Monoclinic BaTb2Mn2O7 from first principles

The starting structure is Materials Project mp-554136.

Method
VASP relaxed the atoms and the lattice in PBE+U, with PBE PAW potentials (O, Mn_pv, Ba_sv_GW, Tb_3), a 520 eV cutoff, Gaussian smearing of 0.05 eV, U = 3.9 eV on Mn d and 4×4×4 k-points along the computed cell's own vectors. r2SCAN was run once at that geometry, with no U, from the same starting spins. The spins are collinear and spin–orbit coupling is left out, so no moment has an orbital part. An atom's moment is the part within a sphere round it, so the atoms' moments needn't add up to the cell's. In a test, such moments on V to Ni lay typically 0.2 to 0.4 μB from measured ordered moments. In a test, a search of spin orders like the one below ended with antiparallel spins for three in four known antiferromagnets, and with parallel ones for seven in eight ferromagnets.

Computing times, on virtual CPUs of a shared Intel Xeon server
Method | k-points | Work | Runs | Total CPU time
PBE+U (VASP) | 4×4×4 | 1 cell of 24 atoms, relaxed | 5 | 6.4 h
r2SCAN (VASP) | 4×4×4 | 1 cell of 24 atoms, fixed geometry | 1 | 3 h
A total includes any relaxation, mostly from another method's geometry, and further runs for band edges, spin states, other properties or references, whose cells and meshes can differ.

The 4f electrons of Tb are frozen in the core, as in Tb³⁺, so no computed moment includes theirs. By Hund's rules the free ion has 9 μB, from spin and orbit together, and a crystal's field can lower that. In a metal, r2SCAN tends to overstate moments. The PBE+U formation energy is against the pure elements, each relaxed by the same method but with no U on Mn. It includes the fitted corrections of Wang et al. (2021) that the Materials Project uses: −0.687 eV for each O and −1.668 eV for each Mn. In a test on known compounds, such values lay typically 0.05 eV per atom from measured enthalpies, and over 0.18 in one case of ten. It doesn't show whether the crystal is stable against other compounds.

Structure
The crystal is monoclinic (C2/m). Its 24-atom cell in fractional coordinates:
a, b, c = 10.385, 10.385, 5.577 Å; α, β, γ = 90.04°, 90.04°, 148.48°
O 0.8819 0.1181 0.5
O 0.5995 0.4005 0.5
O 0.4641 0.8853 0.7158
O 0.5359 0.1147 0.2842
O 0.8719 0.1281 0
O 0.1281 0.8719 0
O 0.4005 0.5995 0.5
O 0.1147 0.5359 0.2842
O 0.7824 0.7824 0.766
O 0.8853 0.4641 0.7158
O 0.6083 0.3917 0
O 0.3917 0.6083 0
O 0.2176 0.2176 0.234
O 0.1181 0.8819 0.5
Mn 0.8594 0.6514 0.7558
Mn 0.3486 0.1406 0.2442
Mn 0.1406 0.3486 0.2442
Mn 0.6514 0.8594 0.7558
Ba 0.2597 0.2597 0.7454
Ba 0.7403 0.7403 0.2546
Tb 0.0939 0.4609 0.7263
Tb 0.9061 0.5391 0.2737
Tb 0.5391 0.9061 0.2737
Tb 0.4609 0.0939 0.7263

Spin moments in μB, without the 4f electrons of Tb, in the same order of atoms:
PBE+U: −0.04 −0.05 −0.01 −0.01 −0.04 −0.04 −0.05 −0.01 −0.05 −0.01 −0.04 −0.04 −0.05 −0.04 3.99 3.99 3.99 3.99 0.00 0.00 0.01 0.01 0.01 0.01
r2SCAN: 0.02 0.00 0.02 0.02 0.02 0.02 0.00 0.02 0.01 0.02 0.01 0.01 0.01 0.02 3.81 3.81 3.81 3.81 0.00 0.00 0.01 0.01 0.01 0.01

Results
Property | Method and value
Net spin moment of the 24-atom cell, without the 4f electrons of Tb | PBE+U gives 16.00 μB, r2SCAN gives 16.00 μB
Formation energy | PBE+U gives −3.036 eV/atom
Volume | PBE+U gives 13.10 Å³ per atom

In PBE+U the state given has parallel spins, and no gap or one of under 0.1 eV. Its spins started with sizes of 5 μB on Mn. The crystal was first relaxed from a start with parallel spins, and two other patterns of signs were then tried at that geometry. The first state is the one given. The nearest other had antiparallel spins that cancel, and lay 103 meV per atom of Mn above it. An order that wasn't tried may lie lower. The relaxation kept the symmetry of the atoms and their starting spins. Any distortions of under 0.02 Å were then averaged out.